Relaxed structures: RuCo2Ni

Biaxial strain was applied to RuCo2Ni in the (010) plane. Positive strain is tensile. Indices refer to the conventional cell of the ordered crystal (Cm). The atoms and the rest of the lattice relaxed, so that the only stress is the imposed one.

RuCo2Ni (Cm), +1.5% biaxial strain in the (010) plane, spin-polarized, relaxed in PBEsol (VASP):
{"group": "Cm", "cell": {"a": 8.41, "b": 2.487, "c": 4.409, "beta": 100.1}, "sites": [["Co", "2a", 0.0025, 0, 0.0062], ["Co", "2a", 0.2472, 0.5, 0.248], ["Ni", "2a", 0.4982, 0, 0.4924], ["Ru", "2a", 0.2521, 0, 0.7534]]}

RuCo2Ni (Cm), +3% biaxial strain in the (010) plane, spin-polarized, relaxed in PBEsol (VASP):
{"group": "Cm", "cell": {"a": 8.535, "b": 2.468, "c": 4.474, "beta": 100.1}, "sites": [["Co", "2a", 0.0028, 0, 0.0066], ["Co", "2a", 0.247, 0.5, 0.2475], ["Ni", "2a", 0.4981, 0, 0.4933], ["Ru", "2a", 0.252, 0, 0.7525]]}

RuCo2Ni (Cm), +4.5% biaxial strain in the (010) plane, spin-polarized, relaxed in PBEsol (VASP):
{"group": "Cm", "cell": {"a": 8.659, "b": 2.45, "c": 4.539, "beta": 100.1}, "sites": [["Co", "2a", 0.0032, 0, 0.0072], ["Co", "2a", 0.247, 0.5, 0.2475], ["Ni", "2a", 0.498, 0, 0.494], ["Ru", "2a", 0.2518, 0, 0.7513]]}

RuCo2Ni (Cm), +4.5% biaxial strain in the (010) plane, other dimensions held, spin-polarized, relaxed in PBEsol (VASP):
{"group": "Cm", "cell": {"a": 8.659, "b": 2.509, "c": 4.539, "beta": 100.1}, "sites": [["Co", "2a", 0.0025, 0, 0.0071], ["Co", "2a", 0.2469, 0.5, 0.2466], ["Ni", "2a", 0.4986, 0, 0.4947], ["Ru", "2a", 0.252, 0, 0.7517]]}
